Relaxed structures: CaHgGeSb2

In CaHgGeSb2, one Ca atom in 6 was replaced by Na or Sc. All runs used one cell of 30 atoms, in which the atoms and the lattice relaxed.

CaHgGeSb2 (P-6m2), relaxed in PBEsol (VASP):
{"group": "P-6m2", "cell": {"a": 4.554, "c": 16.474}, "sites": [["Ca", "2g", 0, 0, 0.2557], ["Ge", "2i", "2/3", "1/3", 0.0775], ["Hg", "2h", "1/3", "2/3", 0.414], ["Sb", "2h", "1/3", "2/3", 0.132], ["Sb", "2i", "2/3", "1/3", 0.3598]]}

Na substituting for Ca in CaHgGeSb2 (P-6m2), 1 in 6, relaxed in r2SCAN (VASP):
{"group": "P31m", "cell": {"a": 7.864, "c": 17.23}, "sites": [["Ca", "1a", 0, 0, 0.7372], ["Ca", "2b", "1/3", "2/3", 0.2625], ["Ca", "2b", "1/3", "2/3", 0.7425], ["Ge", "3c", 0, 0.3245, 0.0749], ["Ge", "3c", 0, 0.3361, 0.9255], ["Hg", "3c", 0, 0.6532, 0.4151], ["Hg", "3c", 0, 0.6695, 0.584], ["Na", "1a", 0, 0, 0.2496], ["Sb", "3c", 0, 0.3217, 0.3651], ["Sb", "3c", 0, 0.3363, 0.6376], ["Sb", "3c", 0, 0.6463, 0.1334], ["Sb", "3c", 0, 0.6801, 0.8655]]}

Na substituting for Ca in CaHgGeSb2 (P-6m2), 1 in 6, relaxed in PBEsol (VASP):
{"group": "P31m", "cell": {"a": 7.819, "c": 16.852}, "sites": [["Ca", "1a", 0, 0, 0.7396], ["Ca", "2b", "1/3", "2/3", 0.2616], ["Ca", "2b", "1/3", "2/3", 0.7434], ["Ge", "3c", 0, 0.3256, 0.0761], ["Ge", "3c", 0, 0.336, 0.9238], ["Hg", "3c", 0, 0.6508, 0.4155], ["Hg", "3c", 0, 0.6686, 0.5844], ["Na", "1a", 0, 0, 0.2467], ["Sb", "3c", 0, 0.3192, 0.3634], ["Sb", "3c", 0, 0.3353, 0.6391], ["Sb", "3c", 0, 0.6496, 0.1344], ["Sb", "3c", 0, 0.6755, 0.8645]]}

Sc substituting for Ca in CaHgGeSb2 (P-6m2), 1 in 6, relaxed in r2SCAN (VASP):
{"group": "P31m", "cell": {"a": 7.783, "c": 17.229}, "sites": [["Ca", "1a", 0, 0, 0.744], ["Ca", "2b", "1/3", "2/3", 0.2411], ["Ca", "2b", "1/3", "2/3", 0.7399], ["Ge", "3c", 0, 0.3302, 0.9309], ["Ge", "3c", 0, 0.357, 0.0787], ["Hg", "3c", 0, 0.6629, 0.5786], ["Hg", "3c", 0, 0.6741, 0.4174], ["Sb", "3c", 0, 0.33, 0.6388], ["Sb", "3c", 0, 0.3386, 0.3483], ["Sb", "3c", 0, 0.6543, 0.8698], ["Sb", "3c", 0, 0.7344, 0.1422], ["Sc", "1a", 0, 0, 0.2799]]}

Sc substituting for Ca in CaHgGeSb2 (P-6m2), 1 in 6, relaxed in PBEsol (VASP):
{"group": "P31m", "cell": {"a": 7.744, "c": 16.744}, "sites": [["Ca", "1a", 0, 0, 0.7432], ["Ca", "2b", "1/3", "2/3", 0.2343], ["Ca", "2b", "1/3", "2/3", 0.7433], ["Ge", "3c", 0, 0.3383, 0.932], ["Ge", "3c", 0, 0.3716, 0.0827], ["Hg", "3c", 0, 0.6656, 0.5789], ["Hg", "3c", 0, 0.6779, 0.4138], ["Sb", "3c", 0, 0.3328, 0.6393], ["Sb", "3c", 0, 0.3439, 0.3462], ["Sb", "3c", 0, 0.6659, 0.8702], ["Sb", "3c", 0, 0.7447, 0.1429], ["Sc", "1a", 0, 0, 0.2837]]}
